Relaxed structures: Nb2WCN2

A uniaxial stress strained Nb2WCN2 along [0001]. Positive strain is tensile. The atoms and the rest of the lattice relaxed, so that the only stress is the imposed one.

Nb2WCN2 (P3m1), -1.6% uniaxial strain along [0001], relaxed in PBE (VASP):
{"group": "P3m1", "cell": {"a": 2.957, "c": 8.502}, "sites": [["C", "1a", 0, 0, 0.6579], ["N", "1a", 0, 0, 0.0034], ["N", "1a", 0, 0, 0.3376], ["Nb", "1b", "1/3", "2/3", 0.1676], ["Nb", "1b", "1/3", "2/3", 0.8326], ["W", "1b", "1/3", "2/3", 0.5009]]}

Nb2WCN2 (P3m1), -0.8% uniaxial strain along [0001], relaxed in PBE (VASP):
{"group": "P3m1", "cell": {"a": 2.953, "c": 8.571}, "sites": [["C", "1a", 0, 0, 0.6575], ["N", "1a", 0, 0, 0.0035], ["N", "1a", 0, 0, 0.3379], ["Nb", "1b", "1/3", "2/3", 0.1676], ["Nb", "1b", "1/3", "2/3", 0.8325], ["W", "1b", "1/3", "2/3", 0.5009]]}

Nb2WCN2 (P3m1), +0.8% uniaxial strain along [0001], relaxed in PBE (VASP):
{"group": "P3m1", "cell": {"a": 2.944, "c": 8.709}, "sites": [["C", "1a", 0, 0, 0.6567], ["N", "1a", 0, 0, 0.0037], ["N", "1a", 0, 0, 0.3386], ["Nb", "1b", "1/3", "2/3", 0.1677], ["Nb", "1b", "1/3", "2/3", 0.8324], ["W", "1b", "1/3", "2/3", 0.501]]}

Nb2WCN2 (P3m1), +1.6% uniaxial strain along [0001], relaxed in PBE (VASP):
{"group": "P3m1", "cell": {"a": 2.94, "c": 8.778}, "sites": [["C", "1a", 0, 0, 0.6563], ["N", "1a", 0, 0, 0.0038], ["N", "1a", 0, 0, 0.3389], ["Nb", "1b", "1/3", "2/3", 0.1677], ["Nb", "1b", "1/3", "2/3", 0.8323], ["W", "1b", "1/3", "2/3", 0.501]]}

Nb2WCN2 (P3m1), +1.6% uniaxial strain along [0001], other dimensions held, relaxed in PBE (VASP):
{"group": "P3m1", "cell": {"a": 2.949, "c": 8.778}, "sites": [["C", "1a", 0, 0, 0.6563], ["N", "1a", 0, 0, 0.0038], ["N", "1a", 0, 0, 0.3389], ["Nb", "1b", "1/3", "2/3", 0.1677], ["Nb", "1b", "1/3", "2/3", 0.8323], ["W", "1b", "1/3", "2/3", 0.501]]}
